Computed properties of Ag4C2S3O3 (Pm)

This crystal was modelled from Ag2CO3 (P21/m) by replacing 50% of the O by S in an ordered pattern.

How was it computed?
Our DFT code relaxed the cell in r2SCAN, with our DFT code's soft PAW datasets, plane waves to 500 eV, Gaussian smearing of 0.02 eV. That geometry also served for the hybrid HSE06 (VASP).

Computing times, on virtual CPUs of a shared AMD EPYC server
Method | k-points | One run
r2SCAN (our DFT code) | 8×3×5 | 2.7 min on 1 CPU
r2SCAN+D4 (our DFT code) | 8×3×5 | 1.8 min on 1 CPU
HSE06 (VASP) | 6×2×4 | not given
One run is the wall time to compute the 12-atom cell from scratch, at fixed geometry with those k-points, plus any analysis of its bands, orbitals and charges, which differs between methods. Semilocal runs correct the energies, forces and stresses of HSE06 (VASP) for a coarse k-mesh, and a single run's time leaves them out.

An atom moved by 0.9 Å as the cell relaxed, so its bonds may not be those that it was built with. The cell's proportions changed by 73% as it relaxed. The formation energy's elemental references include diamond-cubic C and the S8 molecule. The HSE06 k-mesh is coarse, which can put its gap about 0.05 eV off.

Where are the atoms?
The crystal is monoclinic (Pm). Its primitive cell in extended XYZ format, in Å:
12
Lattice="4.8517 0 -0.0831 0 10.7253 0 -0.7572 0 4.1645" pbc="T T T"
C 3.058 8.044 2.639
C 0.645 2.681 1.358
S -0.257 8.044 3.681
S 1.173 1.203 2.203
S 1.173 4.16 2.203
O 4.77 2.681 0.3
O 2.608 9.164 2.31
O 2.608 6.924 2.31
Ag 0.742 6.163 0.944
Ag 3.653 4.826 2.798
Ag 3.653 0.536 2.798
Ag 0.742 9.925 0.944

What is known of its stability?
At 0 K, r2SCAN finds no imaginary vibration at the zone centre, though PBEsol in our DFT code finds it unstable against strain.

What does the calculation predict?
Band gap (eV): r2SCAN gives 1.80, HSE06 gives 2.63
Formation energy (eV/atom): r2SCAN gives −0.416
Volume per atom (Å³): r2SCAN gives 18.00
Harmonic-mean electron mass (m_e): r2SCAN gives 0.798

In r2SCAN the gap is indirect; the valence edge is mainly S p, Ag d and O p. BEEF-vdW in the program VASP disagrees on the volume per atom, giving 20.39 Å³. The hybrid HSEsol in our DFT code has no result, as it relaxes the crystal to another structure. The machine-learned potential SevenNet-0 has no result, as it relaxes the crystal to another structure.